Relaxed structures: Ca6AuAg

Films of Ca6AuAg with (100) faces were cut to different thicknesses. Each has the bulk's composition, and bare surfaces. Indices refer to the conventional cell of the ordered crystal (I4/mmm). On the tetragonal axes of the simpler crystal in which Ag and Au aren't told apart, (100) is of the type {110}. The in-plane lattice was held at the bulk's, and all atoms relaxed.

Ca6AuAg (I4/mmm), relaxed in PBEsol:
{"group": "I4/mmm", "cell": {"a": 5.204, "c": 18.643}, "sites": [["Ag", "2a", 0, 0, 0], ["Au", "2b", 0, 0, 0.5], ["Ca", "4e", 0, 0, 0.2494], ["Ca", "8g", 0, 0.5, 0.0923]]}

Ca6AuAg (I4/mmm), relaxed in r2SCAN+D3(BJ)-ATM:
{"group": "I4/mmm", "cell": {"a": 5.231, "c": 18.919}, "sites": [["Ag", "2a", 0, 0, 0], ["Au", "2b", 0, 0, 0.5], ["Ca", "4e", 0, 0, 0.2494], ["Ca", "8g", 0, 0.5, 0.0918]]}

The (100) surface of Ca6AuAg (I4/mmm), 5.2 Å film, relaxed in r2SCAN:
16
Lattice="5.267 0 0 0 19.0601 0 0 0 15.6034" pbc="T T F"
Ca 0 7.662 6.434
Ca 0 11.398 6.434
Ca 0 1.804 6.515
Ca 2.633 4.744 6.485
Ca 2.633 14.316 6.485
Ca 0 17.256 6.515
Ag 2.633 9.53 6.681
Au 2.633 0 6.939
Au 0 9.53 8.665
Ag 0 0 8.923
Ca 0 4.786 9.118
Ca 2.633 7.726 9.089
Ca 2.633 11.334 9.089
Ca 0 14.274 9.118
Ca 2.633 1.868 9.169
Ca 2.633 17.192 9.169

The (100) surface of Ca6AuAg (I4/mmm), 5.2 Å film, relaxed in PBEsol:
16
Lattice="5.2043 -0.0001 0 -0.0003 18.6435 0 0 0 15.6034" pbc="T T F"
Ca 0 7.478 6.433
Ca 0 11.165 6.433
Ca 0 1.779 6.514
Ca 2.602 4.639 6.509
Ca 2.602 14.005 6.509
Ca 0 16.865 6.514
Ag 2.602 9.322 6.711
Au 2.602 0 6.957
Au 0 9.322 8.646
Ag 0 0 8.892
Ca 0 4.683 9.094
Ca 2.602 7.543 9.089
Ca 2.602 11.1 9.089
Ca 0 13.961 9.094
Ca 2.602 1.843 9.17
Ca 2.602 16.8 9.17

The (100) surface of Ca6AuAg (I4/mmm), 7.8 Å film, relaxed in r2SCAN:
24
Lattice="5.267 0 0 0 19.0601 0 0 0 18.2056" pbc="T T F"
Ca 2.633 4.786 6.379
Ca 2.633 14.274 6.379
Ca 0 1.768 6.494
Ca 0 17.293 6.494
Ca 0 7.736 6.59
Ag 2.633 9.53 6.644
Ca 0 11.324 6.59
Au 2.633 0 6.794
Ag 0 0 9.103
Ca 2.633 1.845 9.103
Ca 0 4.742 9.103
Ca 2.633 7.721 9.103
Au 0 9.53 9.103
Ca 2.633 11.339 9.103
Ca 0 14.319 9.103
Ca 2.633 17.215 9.103
Au 2.633 0 11.412
Ca 0 7.736 11.616
Ag 2.633 9.53 11.562
Ca 0 11.324 11.616
Ca 0 1.768 11.712
Ca 0 17.293 11.712
Ca 2.633 4.786 11.827
Ca 2.633 14.274 11.827

The (100) surface of Ca6AuAg (I4/mmm), 7.8 Å film, relaxed in PBEsol:
24
Lattice="5.2043 -0.0001 0 -0.0003 18.6435 0 0 0 18.2056" pbc="T T F"
Ca 2.602 4.679 6.429
Ca 2.602 13.964 6.429
Ca 0 1.738 6.521
Ca 0 16.906 6.521
Ca 0 7.557 6.608
Ca 0 11.087 6.608
Ag 2.602 9.322 6.687
Au 2.602 0 6.823
Ag 0 0 9.103
Ca 2.602 1.833 9.103
Ca 0 4.64 9.103
Ca 2.602 7.523 9.103
Au 0 9.322 9.103
Ca 2.602 11.12 9.103
Ca 0 14.004 9.103
Ca 2.602 16.811 9.103
Au 2.602 0 11.382
Ag 2.602 9.322 11.519
Ca 0 7.557 11.597
Ca 0 11.087 11.597
Ca 0 1.738 11.684
Ca 0 16.906 11.685
Ca 2.602 4.679 11.777
Ca 2.602 13.964 11.777

The (100) surface of Ca6AuAg (I4/mmm), 10.4 Å film, relaxed in r2SCAN:
32
Lattice="5.267 0 0 0 19.0601 0 0 0 20.8077" pbc="T T F"
Ca 2.633 4.777 6.39
Ca 2.633 14.283 6.39
Ca 0 1.761 6.47
Ca 0 7.742 6.539
Ca 0 11.318 6.539
Ca 0 17.299 6.47
Ag 2.633 9.53 6.605
Au 2.633 0 6.798
Ag 0 0 9.031
Au 0 9.53 9.044
Ca 0 4.743 9.055
Ca 2.633 7.769 9.103
Ca 2.633 11.291 9.103
Ca 0 14.317 9.055
Ca 2.633 1.78 9.152
Ca 2.633 17.28 9.152
Ca 0 1.761 11.705
Ca 0 7.75 11.656
Ca 0 11.31 11.656
Ca 0 17.299 11.705
Au 2.633 0 11.764
Ca 2.633 4.787 11.752
Ag 2.633 9.53 11.776
Ca 2.633 14.273 11.752
Au 0 9.53 14.009
Ag 0 0 14.203
Ca 2.633 1.788 14.269
Ca 2.633 7.769 14.338
Ca 2.633 11.291 14.338
Ca 2.633 17.272 14.269
Ca 0 4.753 14.418
Ca 0 14.307 14.418

The (100) surface of Ca6AuAg (I4/mmm), 10.4 Å film, relaxed in PBEsol:
32
Lattice="5.2043 -0.0001 0 -0.0003 18.6435 0 0 0 20.8077" pbc="T T F"
Ca 0 1.733 6.501
Ca 2.602 4.669 6.464
Ca 2.602 13.975 6.464
Ca 0 16.911 6.501
Ca 0 7.559 6.563
Ca 0 11.084 6.563
Ag 2.602 9.322 6.66
Au 2.602 0 6.836
Ag 0 0 9.034
Au 0 9.322 9.039
Ca 0 4.639 9.079
Ca 2.602 7.58 9.12
Ca 2.602 11.064 9.12
Ca 0 14.004 9.079
Ca 2.602 1.759 9.169
Ca 2.602 16.884 9.169
Ca 0 7.563 11.638
Ca 0 11.081 11.639
Ca 0 1.742 11.688
Ca 2.602 4.683 11.729
Ca 2.602 13.961 11.729
Ca 0 16.902 11.688
Au 2.602 0 11.769
Ag 2.602 9.322 11.774
Au 0 9.322 13.972
Ag 0 0 14.147
Ca 2.602 1.762 14.245
Ca 2.602 16.881 14.245
Ca 0 4.653 14.344
Ca 2.602 7.589 14.307
Ca 2.602 11.054 14.307
Ca 0 13.991 14.344

The (100) surface of Ca6AuAg (I4/mmm), 13.0 Å film, relaxed in r2SCAN:
40
Lattice="5.267 0 0 0 19.0601 0 0 0 23.4099" pbc="T T F"
Ca 2.633 4.778 6.391
Ca 2.633 14.282 6.391
Ca 0 1.768 6.46
Ca 0 17.292 6.46
Ca 0 7.737 6.556
Ag 2.633 9.53 6.633
Ca 0 11.323 6.556
Au 2.633 0 6.792
Ag 0 0 9.023
Ca 2.633 1.79 9.138
Ca 0 4.744 9.055
Ca 2.633 7.756 9.117
Au 0 9.53 9.066
Ca 2.633 11.305 9.117
Ca 0 14.316 9.055
Ca 2.633 17.27 9.138
Au 2.633 0 11.705
Ca 0 1.736 11.705
Ca 2.633 4.783 11.705
Ca 0 7.784 11.705
Ag 2.633 9.53 11.705
Ca 0 11.276 11.705
Ca 2.633 14.277 11.705
Ca 0 17.324 11.705
Ca 2.633 1.79 14.272
Ca 2.633 7.756 14.293
Au 0 9.53 14.344
Ca 2.633 11.305 14.293
Ca 2.633 17.27 14.272
Ag 0 0 14.387
Ca 0 4.744 14.355
Ca 0 14.316 14.355
Au 2.633 0 16.618
Ag 2.633 9.53 16.777
Ca 0 1.768 16.95
Ca 0 7.737 16.854
Ca 0 11.323 16.854
Ca 0 17.292 16.95
Ca 2.633 4.778 17.019
Ca 2.633 14.282 17.019

The (100) surface of Ca6AuAg (I4/mmm), 13.0 Å film, relaxed in PBEsol:
40
Lattice="5.2043 -0.0001 0 -0.0003 18.6435 0 0 0 23.4099" pbc="T T F"
Ca 0 1.738 6.504
Ca 2.602 4.671 6.473
Ca 2.602 13.972 6.473
Ca 0 16.906 6.504
Ca 0 7.558 6.591
Ca 0 11.085 6.591
Ag 2.602 9.322 6.689
Au 2.602 0 6.836
Ag 0 0 9.044
Ca 0 4.643 9.091
Ca 2.602 7.568 9.142
Au 0 9.322 9.079
Ca 2.602 11.076 9.142
Ca 0 14.001 9.091
Ca 2.602 1.769 9.164
Ca 2.602 16.874 9.164
Au 2.602 0 11.705
Ca 0 1.714 11.705
Ca 2.602 4.679 11.705
Ca 0 7.6 11.705
Ag 2.602 9.322 11.705
Ca 0 11.043 11.705
Ca 2.602 13.964 11.705
Ca 0 16.929 11.705
Ca 2.602 1.769 14.246
Ca 2.602 16.874 14.246
Ca 0 4.643 14.319
Ca 2.602 7.568 14.268
Au 0 9.322 14.33
Ca 2.602 11.076 14.268
Ca 0 14.001 14.319
Ag 0 0 14.366
Au 2.602 0 16.574
Ag 2.602 9.322 16.721
Ca 0 7.558 16.819
Ca 0 11.085 16.819
Ca 0 1.738 16.906
Ca 2.602 4.671 16.937
Ca 2.602 13.972 16.937
Ca 0 16.906 16.906

The (100) surface of Ca6AuAg (I4/mmm), 13.0 Å film, relaxed in r2SCAN+D3(BJ)-ATM:
40
Lattice="5.2319 0 0 0 18.9137 0 0 0 23.4099" pbc="T T F"
Ca 2.616 4.74 6.406
Ca 2.616 14.174 6.406
Ca 0 1.76 6.472
Ca 0 17.154 6.472
Ca 0 7.672 6.566
Ca 0 11.242 6.566
Ag 2.616 9.457 6.655
Au 2.616 0 6.809
Ag 0 0 9.036
Ca 0 4.709 9.068
Ca 2.616 7.688 9.13
Au 0 9.457 9.079
Ca 2.616 11.226 9.13
Ca 0 14.205 9.068
Ca 2.616 1.785 9.152
Ca 2.616 17.129 9.152
Au 2.616 0 11.705
Ca 0 1.73 11.705
Ca 2.616 4.746 11.705
Ca 0 7.717 11.705
Ag 2.616 9.457 11.705
Ca 0 11.196 11.705
Ca 2.616 14.168 11.705
Ca 0 17.184 11.705
Ca 2.616 1.785 14.258
Ca 0 4.709 14.342
Ca 2.616 7.688 14.279
Au 0 9.457 14.331
Ca 2.616 11.226 14.279
Ca 0 14.205 14.342
Ca 2.616 17.129 14.258
Ag 0 0 14.374
Au 2.616 0 16.601
Ca 0 7.672 16.844
Ag 2.616 9.457 16.755
Ca 0 11.242 16.844
Ca 0 1.76 16.938
Ca 0 17.154 16.938
Ca 2.616 4.74 17.004
Ca 2.616 14.174 17.004
